Crystal record: Ni3Cu3Sn2 (Pm)

The starting structure is that of Cu3Sn (P6_3/mmc), with half of the Cu replaced by Ni in one ordered arrangement.

We optimised the atoms and lattice with plane-wave PBEsol in VASP, keeping the symmetry. For comparison we relaxed it with the machine-learned potential MACE-MPA-0.

Computing times, on virtual CPUs of a shared server
Method | k-points | One run
PBEsol (VASP) | 8×9×8 | 2.9 min on 4 CPUs
MACE-MPA-0 | n/a | under 1 s on 1 CPU
One run is the wall time to compute the 8-atom cell from scratch, at fixed geometry with those k-points, plus any analysis of its bands, orbitals and charges, which differs between methods.

The density of states is a broadened average over interpolated bands, and can be 20% or more from the value at the Fermi level itself. The properties listed below are for a state with no moment on Ni. The k-mesh alone can make changes of about 3% in the density of states, so its trend here is hardly resolved.

Formation energy (eV/atom): PBEsol gives −0.133, MACE-MPA-0 gives −0.097
Volume per atom (Å³): PBEsol gives 13.04, MACE-MPA-0 gives 13.58
Bulk modulus (GPa): MACE-MPA-0 gives 131
Density of states at E_F (states/eV per atom): PBEsol gives 0.51

It has no band gap in PBEsol, and the states at the Fermi level are mainly Ni d.

At 0 K, MACE-MPA-0 finds no imaginary vibration in a supercell of 64 atoms.

data_Ni3Cu3Sn2
_symmetry_space_group_name_H-M 'Pm'
_symmetry_Int_Tables_number 6
_cell_length_a 5.271
_cell_length_b 4.248
_cell_length_c 5.322
_cell_angle_alpha 90
_cell_angle_beta 118.87
_cell_angle_gamma 90
loop_
_atom_site_label
_atom_site_fract_x
_atom_site_fract_y
_atom_site_fract_z
Ni1 0.8418 0.5 0.6683
Ni2 0.1633 0 0.3312
Ni3 0.6718 0 0.8452
Cu1 0.1559 0 0.8516
Cu2 0.3122 0.5 0.1483
Cu3 0.8446 0.5 0.15
Sn1 0.3395 0.5 0.6602
Sn2 0.6709 0 0.3451